Relaxed structures: Tl2GeCl3I3

In Tl2GeCl3I3, a fraction x of the Tl atoms was replaced by In. Every composition used one cell of 9 atoms with 2 of these sites, and the atoms and the lattice relaxed.

Tl2GeCl3I3 (R3m), unstable to distortion according to a learned potential, relaxed in PBE (VASP):
{"group": "R3m", "cell": {"a": 7.895, "c": 18.402}, "sites": [["Cl", "9b", 0.1933, 0.3867, 0.5817], ["Ge", "3a", 0, 0, 0.9872], ["I", "9b", 0.0035, 0.5017, 0.7428], ["Tl", "3a", 0, 0, 0.2678], ["Tl", "3a", 0, 0, 0.7712]]}
